Relaxed structures: ZrBrCl

Sheets with different numbers of (001) layers were taken from layered ZrBrCl, stacked as in the bulk. Indices refer to the conventional cell of the ordered crystal (P21/m). Each sheet stands free in vacuum, and its atoms and in-plane lattice relaxed.

ZrBrCl (P21/m), relaxed in rVV10 (our DFT code):
{"group": "P2_1/m", "cell": {"a": 6.426, "b": 3.431, "c": 6.634, "beta": 92.1}, "sites": [["Br", "2e", 0.4172, 0.25, 0.7537], ["Cl", "2e", 0.0907, 0.25, 0.2887], ["Zr", "2e", 0.1964, 0.75, 0.0063]]}

ZrBrCl (P21/m), relaxed in r2SCAN+D3(BJ) (our DFT code):
{"group": "P2_1/m", "cell": {"a": 6.352, "b": 3.394, "c": 6.663, "beta": 92.0}, "sites": [["Br", "2e", 0.4172, 0.25, 0.7597], ["Cl", "2e", 0.0907, 0.25, 0.2842], ["Zr", "2e", 0.1953, 0.75, 0.006]]}

ZrBrCl (P21/m), relaxed in r2SCAN+D3(BJ)-ATM (our DFT code):
{"group": "P2_1/m", "cell": {"a": 6.36, "b": 3.398, "c": 6.714, "beta": 92.02}, "sites": [["Br", "2e", 0.417, 0.25, 0.7617], ["Cl", "2e", 0.0907, 0.25, 0.2822], ["Zr", "2e", 0.1951, 0.75, 0.006]]}

A sheet of ZrBrCl (P21/m), 1 layer, relaxed in HSE06+D3 (VASP):
6
Lattice="3.3805 0 0 0 6.3467 0 0 0 16.8283" pbc="T T F"
Cl 0.845 0.504 6.524
Br 2.535 3.65 6.826
Zr 2.535 1.231 8.372
Zr 0.845 5.116 8.457
Br 0.845 2.697 10.003
Cl 2.535 5.843 10.305

A sheet of ZrBrCl (P21/m), 1 layer, relaxed in rVV10 (our DFT code):
6
Lattice="3.4259 0 0 0 6.4143 0 0 0 16.8283" pbc="T T F"
Cl 0.856 0.499 6.488
Br 2.569 3.683 6.781
Zr 2.569 1.259 8.366
Zr 0.856 5.156 8.463
Br 0.856 2.731 10.047
Cl 2.569 5.915 10.34

A sheet of ZrBrCl (P21/m), 1 layer, relaxed in r2SCAN+D3(BJ) (our DFT code):
6
Lattice="3.3949 0 0 0 6.3509 0 0 0 16.8283" pbc="T T F"
Cl 0.849 0.5 6.511
Br 2.546 3.65 6.814
Zr 2.546 1.239 8.369
Zr 0.849 5.112 8.459
Br 0.849 2.701 10.015
Cl 2.546 5.851 10.318

A sheet of ZrBrCl (P21/m), 1 layer, relaxed in r2SCAN+D3(BJ)-ATM (our DFT code):
6
Lattice="3.3962 0 0 0 6.3548 0 0 0 16.8283" pbc="T T F"
Cl 0.849 0.501 6.511
Br 2.547 3.652 6.816
Zr 2.547 1.239 8.369
Zr 0.849 5.116 8.46
Br 0.849 2.703 10.012
Cl 2.547 5.854 10.317

A sheet of ZrBrCl (P21/m), 2 layers, relaxed in HSE06+D3 (VASP):
12
Lattice="3.3798 0 0 0 6.3471 0 0 0 23.4585" pbc="T T F"
Cl 0.845 0.484 6.41
Br 2.535 3.628 6.711
Zr 2.535 1.21 8.258
Zr 0.845 5.096 8.34
Br 0.845 2.679 9.886
Cl 2.535 5.819 10.183
Cl 0.845 0.768 13.275
Br 2.535 3.908 13.572
Zr 2.535 1.491 15.118
Zr 0.845 5.377 15.2
Br 0.845 2.959 16.747
Cl 2.535 6.103 17.049

A sheet of ZrBrCl (P21/m), 2 layers, relaxed in rVV10 (our DFT code):
12
Lattice="3.4281 0 0 0 6.4183 0 0 0 23.4585" pbc="T T F"
Cl 0.857 0.514 6.479
Br 2.571 3.695 6.771
Zr 2.571 1.27 8.358
Zr 0.857 5.17 8.448
Br 0.857 2.747 10.038
Cl 2.571 5.921 10.32
Cl 0.857 0.74 13.139
Br 2.571 3.915 13.42
Zr 2.571 1.492 15.01
Zr 0.857 5.391 15.101
Br 0.857 2.966 16.687
Cl 2.571 6.147 16.98

A sheet of ZrBrCl (P21/m), 2 layers, relaxed in r2SCAN+D3(BJ) (our DFT code):
12
Lattice="3.3942 0 0 0 6.3521 0 0 0 23.4585" pbc="T T F"
Cl 0.849 0.496 6.487
Br 2.546 3.642 6.79
Zr 2.546 1.232 8.346
Zr 0.849 5.106 8.432
Br 0.849 2.698 9.99
Cl 2.546 5.839 10.284
Cl 0.849 0.753 13.174
Br 2.546 3.894 13.469
Zr 2.546 1.486 15.026
Zr 0.849 5.36 15.112
Br 0.849 2.95 16.669
Cl 2.546 6.097 16.971

A sheet of ZrBrCl (P21/m), 2 layers, relaxed in r2SCAN+D3(BJ)-ATM (our DFT code):
12
Lattice="3.3969 0 0 0 6.3579 0 0 0 23.4585" pbc="T T F"
Cl 0.849 0.498 6.465
Br 2.548 3.647 6.769
Zr 2.548 1.234 8.324
Zr 0.849 5.113 8.41
Br 0.849 2.701 9.966
Cl 2.548 5.846 10.262
Cl 0.849 0.752 13.196
Br 2.548 3.897 13.493
Zr 2.548 1.485 15.049
Zr 0.849 5.365 15.135
Br 0.849 2.951 16.69
Cl 2.548 6.101 16.994
